Relaxed structures: Mg3BN3

In Mg3BN3, one B atom in 6 was replaced by Mn, Cu or Te. All runs used one cell of 42 atoms, in which the atoms and the lattice relaxed.

Mn substituting for B in Mg3BN3 (P63/mmc), 1 in 6, spin-polarized, relaxed in HSE06:
42
Lattice="5.3304 3.032 0.0431 0.0024 -6.068 -0.0877 0.0023 -0.2289 -16.2774" pbc="T T T"
B 1.769 -3.292 -16.252
N 3.556 -0.026 -14.963
N 1.784 -3.062 -14.937
N 0.009 -6.065 -14.773
Mg 3.573 -4.101 -14.299
Mg 1.795 -1.032 -14.251
Mg 5.308 -0.936 -14.149
Mg 0.012 -6.142 -12.373
N 0.01 -4.083 -12.192
N 3.555 -4.12 -12.228
Mg 1.804 -3.109 -12.224
N 1.795 -1.086 -12.183
Mg 3.547 -0.077 -12.059
Mg 0.034 -4.15 -10.17
Mg 3.571 -4.107 -10.188
Mg 1.752 -1.117 -10.145
N 0.01 -6.178 -9.582
N 1.791 -3.145 -9.473
N 3.558 -0.11 -9.51
B 0.006 -0.136 -8.164
B 3.563 -0.137 -8.174
B 1.783 -3.171 -8.137
N 1.776 -3.199 -6.798
N 0.005 -0.16 -6.831
N 3.566 -0.166 -6.834
Mg 3.597 -2.212 -6.216
Mg 1.769 0.785 -6.175
Mg 5.314 0.874 -6.159
Mg 1.764 -3.236 -4.34
N 0.007 -2.237 -4.154
N 3.529 -2.233 -4.18
Mg 3.582 -0.206 -4.197
N 1.817 0.802 -4.141
Mg 0.005 -0.184 -3.983
Mg 3.44 -2.29 -2.155
Mg 0.02 -2.249 -2.08
Mg 1.885 0.778 -2.121
N 0.004 -0.184 -1.641
N 1.725 -3.336 -1.294
N 3.601 -0.292 -1.321
Mn 0.025 -5.308 -0.199
B 3.566 -0.028 -0.001

Mn substituting for B in Mg3BN3 (P63/mmc), 1 in 6, spin-polarized, relaxed in PBEsol (doubtful):
42
Lattice="5.3561 3.0592 0.0244 0.0016 -6.1212 -0.0489 0.0002 -0.1291 -16.1198" pbc="T T T"
B 1.769 -3.206 -16.059
N 3.586 -0.013 -14.872
N 1.778 -3.078 -14.717
N 0.003 -6.158 -14.586
Mg 3.551 -4.165 -14.179
Mg 1.863 -1.023 -14.156
Mg 5.302 -0.914 -14.067
Mg 0.009 -6.178 -12.237
Mg 1.803 -3.106 -12.189
N 0.008 -4.105 -12.084
N 3.567 -4.129 -12.115
N 1.807 -1.066 -12.091
Mg 3.57 -0.048 -11.903
Mg 0.062 -4.157 -10.057
Mg 3.571 -4.076 -10.072
Mg 1.743 -1.11 -10.049
N 0.007 -6.19 -9.458
N 3.574 -0.065 -9.505
N 1.796 -3.126 -9.349
B 3.572 -0.086 -8.158
B 0.006 -0.084 -8.066
B 1.798 -3.146 -8.002
N 3.573 -0.107 -6.81
N 1.797 -3.167 -6.654
N 0.006 -0.099 -6.722
Mg 3.625 -2.123 -6.116
Mg 1.8 0.845 -6.096
Mg 5.308 0.925 -6.105
Mg 1.783 -3.178 -4.265
N 0.006 -2.183 -4.099
N 3.561 -2.166 -4.07
N 1.806 0.896 -4.052
Mg 0.005 -0.123 -3.961
Mg 3.586 -0.12 -3.987
Mg 0.052 -2.22 -2.049
Mg 3.45 -2.165 -2.027
Mg 1.87 0.982 -2.015
N 0.009 -0.161 -1.583
N 3.597 -0.108 -1.441
N 1.757 -3.175 -1.286
Mn 0.008 -5.604 -0.096
B 3.591 -0.018 -0.093

Mn substituting for B in Mg3BN3 (P63/mmc), 1 in 6, spin-polarized, relaxed in r2SCAN:
42
Lattice="5.3328 3.038 0.0409 0.0009 -6.0776 -0.077 -0.0073 -0.201 -16.2583" pbc="T T T"
B 1.757 -3.27 -16.214
N 3.556 -0.023 -14.969
N 1.779 -3.062 -14.891
N 0.003 -6.079 -14.731
Mg 3.567 -4.117 -14.277
Mg 1.805 -1.021 -14.238
Mg 5.293 -0.926 -14.134
Mg 0.006 -6.146 -12.358
N 0.006 -4.083 -12.174
N 3.551 -4.12 -12.207
Mg 1.8 -3.105 -12.236
N 1.792 -1.081 -12.168
Mg 3.544 -0.069 -12.004
Mg 3.561 -4.089 -10.165
Mg 0.042 -4.152 -10.149
Mg 1.737 -1.119 -10.128
N 0.002 -6.177 -9.558
N 3.554 -0.098 -9.533
N 1.784 -3.138 -9.441
B 3.559 -0.122 -8.193
B 1.779 -3.162 -8.102
B 0.003 -0.123 -8.148
N 3.565 -0.147 -6.851
N 1.775 -3.187 -6.76
N 0.004 -0.143 -6.812
Mg 3.6 -2.18 -6.204
Mg 1.777 0.796 -6.167
Mg 5.299 0.89 -6.152
Mg 1.764 -3.218 -4.345
N 3.53 -2.212 -4.167
N 0.005 -2.22 -4.144
Mg 3.58 -0.183 -4.136
N 1.813 0.827 -4.13
Mg 0.003 -0.166 -3.982
Mg 3.432 -2.271 -2.14
Mg 0.027 -2.229 -2.07
Mg 1.863 0.825 -2.104
N 5.33 2.871 -1.594
N 3.586 -0.253 -1.364
N 1.73 -3.299 -1.285
Mn 5.325 -2.31 -0.124
B 3.569 -0.03 -0.034

Cu substituting for B in Mg3BN3 (P63/mmc), 1 in 6, spin-polarized, relaxed in HSE06:
{"group": "P-31m", "cell": {"a": 6.134, "c": 16.207}, "sites": [["B", "1b", 0, 0, 0.5], ["B", "2c", "1/3", "2/3", 0], ["B", "2d", "1/3", "2/3", 0.5], ["Cu", "1a", 0, 0, 0], ["Mg", "2e", 0, 0, 0.2426], ["Mg", "4h", "1/3", "2/3", 0.257], ["Mg", "6k", 0, 0.3282, 0.3786], ["Mg", "6k", 0, 0.3467, 0.1266], ["N", "2e", 0, 0, 0.1067], ["N", "2e", 0, 0, 0.4178], ["N", "4h", "1/3", "2/3", 0.0826], ["N", "4h", "1/3", "2/3", 0.4174], ["N", "6k", 0, 0.3378, 0.2531]]}

Cu substituting for B in Mg3BN3 (P63/mmc), 1 in 6, spin-polarized, relaxed in PBEsol:
{"group": "P-31m", "cell": {"a": 6.14, "c": 16.169}, "sites": [["B", "1b", 0, 0, 0.5], ["B", "2c", "1/3", "2/3", 0], ["B", "2d", "1/3", "2/3", 0.5], ["Cu", "1a", 0, 0, 0], ["Mg", "2e", 0, 0, 0.2413], ["Mg", "4h", "1/3", "2/3", 0.2529], ["Mg", "6k", 0, 0.3296, 0.3784], ["Mg", "6k", 0, 0.3404, 0.1234], ["N", "2e", 0, 0, 0.1083], ["N", "2e", 0, 0, 0.4169], ["N", "4h", "1/3", "2/3", 0.0834], ["N", "4h", "1/3", "2/3", 0.4166], ["N", "6k", 0, 0.3385, 0.252]]}

Cu substituting for B in Mg3BN3 (P63/mmc), 1 in 6, spin-polarized, relaxed in r2SCAN:
{"group": "P-31m", "cell": {"a": 6.137, "c": 16.161}, "sites": [["B", "1b", 0, 0, 0.5], ["B", "2c", "1/3", "2/3", 0], ["B", "2d", "1/3", "2/3", 0.5], ["Cu", "1a", 0, 0, 0], ["Mg", "2e", 0, 0, 0.2416], ["Mg", "4h", "1/3", "2/3", 0.2542], ["Mg", "6k", 0, 0.3291, 0.3786], ["Mg", "6k", 0, 0.3418, 0.1244], ["N", "2e", 0, 0, 0.108], ["N", "2e", 0, 0, 0.4173], ["N", "4h", "1/3", "2/3", 0.083], ["N", "4h", "1/3", "2/3", 0.417], ["N", "6k", 0, 0.3384, 0.2524]]}

Te substituting for B in Mg3BN3 (P63/mmc), 1 in 6, spin-polarized, relaxed in HSE06:
42
Lattice="5.326 3.075 0.0159 0.0129 -6.1724 -0.0079 -0.0376 -0.0217 -16.3275" pbc="T T T"
N 1.766 -3.122 -14.988
N 3.54 0.026 -14.979
N 5.143 -2.953 -14.601
Mg 3.422 -4.163 -14.196
Mg 1.998 -1.145 -14.156
Mg 5.293 -0.92 -14.223
Mg -0.009 -6.164 -12.379
N 3.514 -4.127 -12.15
N 1.785 -1.043 -12.16
N 5.306 -1.009 -12.154
Mg 1.752 -3.096 -12.047
Mg 3.545 0.012 -12.032
Mg 3.571 -4.093 -10.123
Mg 5.304 -1.084 -10.122
Mg 1.716 -1.011 -10.129
N 1.754 -3.085 -9.507
N 5.316 -3.096 -9.49
N 3.527 -0.005 -9.499
B 1.755 -3.084 -8.167
B 5.313 -3.098 -8.159
B 3.528 -0.005 -8.159
N 1.756 -3.084 -6.828
N 5.311 -3.099 -6.829
N 3.528 -0.004 -6.819
Mg 1.721 -5.161 -6.211
Mg 3.574 -2.083 -6.197
Mg 5.305 1.061 -6.19
Mg 1.766 -3.088 -4.287
Mg 3.504 -0.012 -4.287
N 1.778 -5.129 -4.184
N 3.508 -2.047 -4.165
N 5.298 0.985 -4.159
Mg 5.304 -3.097 -3.956
Mg 5.28 0.75 -2.163
Mg 1.856 -5.067 -2.138
Mg 3.438 -1.991 -2.095
N 5.273 -2.878 -1.718
N 1.782 -3.113 -1.347
N 3.495 0 -1.339
B 1.804 -3.125 -0.003
Te 0.332 -0.576 -0.003
B 3.533 0.029 0.004

Te substituting for B in Mg3BN3 (P63/mmc), 1 in 6, spin-polarized, relaxed in PBEsol:
42
Lattice="5.3251 3.0744 0.0232 0.0084 -6.1634 -0.0116 -0.0542 -0.0313 -16.3851" pbc="T T T"
N 1.765 -3.109 -15.035
N 3.534 0.023 -15.023
N 5.184 -2.97 -14.61
Mg -0.034 -3.996 -14.293
Mg 3.425 -4.153 -14.25
Mg 1.962 -1.116 -14.198
Mg -0.014 -6.153 -12.403
N -0.022 -4.077 -12.212
N 3.509 -4.116 -12.191
N 1.782 -1.037 -12.188
Mg 1.748 -3.086 -12.095
Mg 3.541 0.013 -12.074
Mg -0.026 -4.147 -10.17
Mg 3.561 -4.086 -10.153
Mg 1.716 -1.009 -10.152
N -0.019 -6.161 -9.548
N 1.749 -3.081 -9.545
N 3.523 0 -9.534
B 1.743 -3.084 -8.196
B 5.298 -3.091 -8.184
B 3.516 -0.005 -8.184
N 1.738 -3.087 -6.847
N 5.289 -3.096 -6.844
N 3.508 -0.009 -6.835
Mg 1.702 -5.159 -6.24
Mg 3.549 -2.084 -6.222
Mg 5.286 1.052 -6.217
Mg 1.743 -3.089 -4.297
Mg 3.488 -0.018 -4.295
N 1.755 -5.129 -4.201
N 3.487 -2.051 -4.18
N 5.277 0.981 -4.181
Mg 5.28 -3.097 -3.989
Mg 5.255 0.785 -2.171
Mg 1.828 -5.074 -2.142
Mg 3.422 -2 -2.099
N 5.25 -2.932 -1.759
N 1.755 -3.115 -1.357
N 3.483 -0.007 -1.346
B 1.798 -3.116 -0.003
Te 0.347 -0.602 -0.003
B 3.53 0.034 0.008

Te substituting for B in Mg3BN3 (P63/mmc), 1 in 6, spin-polarized, relaxed in r2SCAN:
42
Lattice="5.3279 3.0761 0.0177 0.0121 -6.1731 -0.0089 -0.0419 -0.0242 -16.3361" pbc="T T T"
N 1.769 -3.126 -14.993
N 3.541 0.019 -14.984
N 5.157 -2.959 -14.576
Mg 3.425 -4.166 -14.205
Mg 1.978 -1.135 -14.166
Mg 5.295 -0.92 -14.226
Mg -0.011 -6.163 -12.374
N -0.02 -4.082 -12.171
N 3.514 -4.128 -12.153
N 1.784 -1.043 -12.161
Mg 1.753 -3.094 -12.052
Mg 3.544 0.01 -12.036
Mg 3.569 -4.095 -10.123
Mg 5.305 -1.08 -10.119
Mg 1.716 -1.011 -10.128
N 1.754 -3.085 -9.514
N 5.315 -3.095 -9.497
N 3.526 -0.004 -9.506
B 1.753 -3.085 -8.172
B 5.312 -3.097 -8.163
B 3.526 -0.004 -8.163
N 1.752 -3.086 -6.829
N 5.308 -3.099 -6.829
N 3.525 -0.004 -6.82
Mg 1.719 -5.163 -6.22
Mg 3.568 -2.083 -6.206
Mg 5.302 1.06 -6.197
Mg 1.76 -3.09 -4.291
Mg 3.504 -0.013 -4.289
N 1.775 -5.132 -4.19
N 3.502 -2.048 -4.172
N 5.296 0.985 -4.164
Mg 5.3 -3.096 -3.969
Mg 5.279 0.771 -2.159
Mg 1.852 -5.074 -2.138
Mg 3.434 -1.994 -2.099
N 5.269 -2.894 -1.749
N 1.78 -3.119 -1.35
N 3.498 -0.006 -1.342
B 1.807 -3.132 -0.003
Te 0.328 -0.57 -0.003
B 3.538 0.023 0.005
